Crystal record: ZrCrNb2C4 (C2/m)

ZrCrNb2C4 was built from TiCrNb2C4 (C2/m; itself made from VNbC2 by substitution) by replacing Ti by Zr.

How was it computed?
The geometry is from PBEsol (VASP, 520 eV cutoff) under symmetry constraints. Single-point runs followed with r2SCAN (VASP). Values from the machine-learned potential MACE-MPA-0 follow a separate relaxation.

Computing times, on virtual CPUs of a shared Intel Xeon server
Method | k-points | One run
PBEsol (VASP) | 12×12×7 | not given
r2SCAN (VASP) | 12×12×7 | not given
MACE-MPA-0 | n/a | under 1 s on 1 CPU
PBEsol+DMFT (w2dynamics) | 12×12×6 | 26 min on 8 CPUs
One run is the wall time to compute the 8-atom cell from scratch, at fixed geometry with those k-points, plus any analysis of its bands, orbitals and charges, which differs between methods. DMFT's k-points and times are for primitive cells, which can have fewer atoms, and one run covers its bands and all the iterations of its loop.

The formation energy's elemental references include diamond-cubic C. The density of states is a broadened average over interpolated bands, and can be 20% or more from the value at the Fermi level itself. The spins were started parallel, and another order may lie lower.

Where are the atoms?
The crystal is monoclinic, C2/m (No. 12), with a = 10.331 Å, b = 3.154 Å, c = 5.415 Å, β = 99.6°. Its sites are C 4i (0.6279, 0, 0.363), 4i (0.8780, 0, 0.112); Zr 2c (0, 0, 1/2); Cr 2b (0, 1/2, 0); Nb 4i (0.2501, 0, 0.245).

What does the calculation predict?
Formation energy (eV/atom): PBEsol gives −0.452, MACE-MPA-0 gives −0.421
Spin moment per atom (μB): PBEsol gives 0.22, r2SCAN gives 0.28
Volume per atom (Å³): PBEsol gives 10.87, MACE-MPA-0 gives 11.17
Bulk modulus (GPa): MACE-MPA-0 gives 265
Density of states at E_F (states/eV per atom): PBEsol gives 0.38, r2SCAN gives 0.24

It has no band gap in PBEsol, and the states at the Fermi level are mainly Cr d and Nb d. Dynamical mean-field theory (PBEsol+DMFT in w2dynamics; U = 4.5 eV and J = 0.7 eV on Cr d; U = 3 eV and J = 0.48 eV on Nb d) describes the paramagnet at 600 K. Such results depend on U and J. The paramagnet is a bad metal, in which d electrons of Cr scatter too strongly to form quasiparticles, so it has no mass enhancement. It has unscreened d moments of up to 1.5 μB.

What is known of its stability?
At 0 K, MACE-MPA-0 finds it unstable, with imaginary vibration at the zone centre (down to 74i cm⁻¹).